Relaxed structures: ScZrIn

Films of ScZrIn with (100) faces were cut to different thicknesses. Each has the bulk's composition, and bare surfaces. The in-plane lattice was held at the bulk's, and all atoms relaxed.

ScZrIn (I4mm), relaxed in r2SCAN:
{"group": "I4mm", "cell": {"a": 3.358, "c": 12.205}, "sites": [["In", "2a", 0, 0, 0.335], ["Sc", "2a", 0, 0, 0.9993], ["Zr", "2a", 0, 0, 0.6679]]}

ScZrIn (I4mm), relaxed in r2SCAN+D3(BJ):
{"group": "I4mm", "cell": {"a": 3.335, "c": 12.145}, "sites": [["In", "2a", 0, 0, 0.3352], ["Sc", "2a", 0, 0, 0.9991], ["Zr", "2a", 0, 0, 0.668]]}

The (100) surface of ScZrIn (I4mm), 4.9 Å film, relaxed in r2SCAN:
9
Lattice="12.2368 0 0 0 3.3528 0 0 0 16.2885" pbc="T T F"
Sc 6.21 1.676 6.392
In 10.002 1.676 6.515
Zr 2.191 1.676 6.74
In 4.372 0 8.144
Zr 7.98 0 8.144
Sc 12.112 0 8.144
Zr 2.191 1.676 9.549
In 10.002 1.676 9.773
Sc 6.21 1.676 9.896

The (100) surface of ScZrIn (I4mm), 4.9 Å film, relaxed in PBEsol:
9
Lattice="12.2835 0 0 0 3.2881 0 0 0 16.2885" pbc="T T F"
Sc 6.262 1.644 6.458
In 10.073 1.644 6.507
Zr 2.141 1.644 6.754
In 4.321 0 8.144
Zr 8.067 0 8.144
Sc 12.161 0 8.144
Zr 2.141 1.644 9.534
Sc 6.262 1.644 9.83
In 10.073 1.644 9.781

The (100) surface of ScZrIn (I4mm), 4.9 Å film, relaxed in r2SCAN+D3(BJ):
9
Lattice="12.1445 0 0 0 3.3351 0 0 0 16.2885" pbc="T T F"
Sc 6.163 1.668 6.371
In 9.922 1.668 6.504
Zr 2.176 1.668 6.735
In 4.355 0 8.144
Zr 7.911 0 8.144
Sc 12.018 0 8.144
Zr 2.176 1.668 9.554
In 9.922 1.668 9.784
Sc 6.163 1.668 9.918

The (100) surface of ScZrIn (I4mm), 6.6 Å film, relaxed in r2SCAN:
12
Lattice="12.2368 0 0 0 3.3528 0 0 0 17.9327" pbc="T T F"
Zr 1.372 1.676 6.547
Sc 6.791 1.676 6.469
In 10.275 1.676 6.616
In 4.059 0 7.037
Zr 8.424 0 8.56
Sc 11.965 0 8.587
Sc 5.847 1.676 9.345
Zr 2.305 1.676 9.372
In 10.177 1.676 10.896
In 4.157 0 11.317
Zr 7.49 0 11.386
Sc 0.672 0 11.464

The (100) surface of ScZrIn (I4mm), 6.6 Å film, relaxed in PBEsol:
12
Lattice="12.2835 0 0 0 3.2881 0 0 0 17.9327" pbc="T T F"
Sc 6.85 1.644 6.495
Zr 1.373 1.644 6.618
In 10.314 1.644 6.665
In 4.06 0 7.072
Zr 8.444 0 8.553
Sc 12.007 0 8.621
Sc 5.865 1.644 9.312
Zr 2.303 1.644 9.379
In 10.202 1.644 10.86
In 4.172 0 11.268
Zr 7.515 0 11.315
Sc 0.708 0 11.438

The (100) surface of ScZrIn (I4mm), 6.6 Å film, relaxed in r2SCAN+D3(BJ):
12
Lattice="12.1445 0 0 0 3.3351 0 0 0 17.9327" pbc="T T F"
Zr 1.342 1.668 6.53
Sc 6.757 1.668 6.482
In 10.186 1.668 6.596
In 4.033 0 7.014
Zr 8.376 0 8.59
Sc 11.867 0 8.589
Zr 2.304 1.668 9.343
Sc 5.795 1.668 9.343
In 10.105 1.668 10.919
In 4.114 0 11.337
Zr 7.414 0 11.403
Sc 0.685 0 11.45

The (100) surface of ScZrIn (I4mm), 8.2 Å film, relaxed in r2SCAN:
15
Lattice="12.2368 0 0 0 3.3528 0 0 0 19.5769" pbc="T T F"
Sc 6.255 1.676 6.402
In 10.199 1.676 6.547
Zr 1.97 1.676 6.653
In 4.184 0 7.89
Zr 8.099 0 8.097
Sc 12.19 0 8.166
Zr 2.192 1.676 9.788
Sc 6.051 1.676 9.788
In 10.116 1.676 9.788
Sc 12.19 0 11.411
Zr 8.099 0 11.48
In 4.184 0 11.687
Zr 1.97 1.676 12.924
In 10.199 1.676 13.03
Sc 6.255 1.676 13.175

The (100) surface of ScZrIn (I4mm), 8.2 Å film, relaxed in PBEsol:
15
Lattice="12.2835 0 0 0 3.2881 0 0 0 19.5769" pbc="T T F"
Sc 6.308 1.644 6.445
In 10.204 1.644 6.61
Zr 1.985 1.644 6.739
In 4.215 0 7.909
Zr 8.109 0 8.151
Sc 12.23 0 8.218
Zr 2.24 1.644 9.788
Sc 6.055 1.644 9.788
In 10.152 1.644 9.788
Zr 8.109 0 11.426
Sc 12.23 0 11.359
In 4.215 0 11.668
Zr 1.985 1.644 12.838
In 10.204 1.644 12.967
Sc 6.308 1.644 13.132

The (100) surface of ScZrIn (I4mm), 8.2 Å film, relaxed in r2SCAN+D3(BJ):
15
Lattice="12.1445 0 0 0 3.3351 0 0 0 19.5769" pbc="T T F"
Sc 6.201 1.668 6.39
In 10.139 1.668 6.533
Zr 1.945 1.668 6.647
In 4.155 0 7.899
Zr 8.039 0 8.085
Sc 12.095 0 8.175
Zr 2.177 1.668 9.788
Sc 6.011 1.668 9.788
In 10.031 1.668 9.788
Sc 12.095 0 11.402
Zr 8.039 0 11.492
In 4.155 0 11.678
Zr 1.945 1.668 12.93
In 10.139 1.668 13.044
Sc 6.201 1.668 13.187
